Crystal record: PFeNi2O6 (R3)

This crystal was built from SbFeNi2O6 (R3; itself made from Mn2SbFeO6 by substitution) by replacing Sb by P.

We optimised the atoms and lattice with plane-wave PBE in Quantum ESPRESSO, keeping the symmetry. For comparison we relaxed it with the machine-learned potential MACE-MPA-0.

Computing times, on virtual CPUs of a shared server
Method | k-points | One run
PBE (Quantum ESPRESSO) | 8×8×8 | 4.7 min on 8 CPUs
r2SCAN (VASP) | 8×8×8 | not given
MACE-MPA-0 | n/a | under 1 s on 1 CPU
One run is the wall time to compute the 10-atom cell from scratch, at fixed geometry with those k-points, plus any analysis of its bands, orbitals and charges, which differs between methods.

PBE often misses the gap of magnetic compounds like this one. The formation energy's elemental references include orthorhombic P. Bulk PFeNi2O6 was computed with parallel spins. At its relaxed geometry under PBE, one antiparallel start ends about 20 meV per magnetic atom higher, and no other order was tried.

data_PFeNi2O6
_symmetry_space_group_name_H-M 'R3'
_symmetry_Int_Tables_number 146
_cell_length_a 4.814
_cell_length_b 4.814
_cell_length_c 13.672
_cell_angle_alpha 90
_cell_angle_beta 90
_cell_angle_gamma 120
loop_
_atom_site_label
_atom_site_fract_x
_atom_site_fract_y
_atom_site_fract_z
O1 0.3034 0.3499 0.2608
O2 0.3825 0.0367 0.0728
Fe1 0 0 0.3406
Ni1 0 0 0.1406
Ni2 0 0 0.8582
P1 0 0 0.6598

Fe has 6 O at 1.90 to 1.92 Å; Ni has 6 O at 1.99 to 2.28 Å; P has 6 O at 1.71 to 1.77 Å.

Method | Formation energy (eV/atom) | Spin moment per atom (μB) | Volume per atom (Å³) | Bulk modulus (GPa)
PBE | −1.172 | 0.50 | 9.15 | n/a
MACE-MPA-0 | n/a | n/a | 9.41 | 210

It has no band gap in PBE.

At 0 K, MACE-MPA-0 finds no imaginary vibration in a supercell of 80 atoms.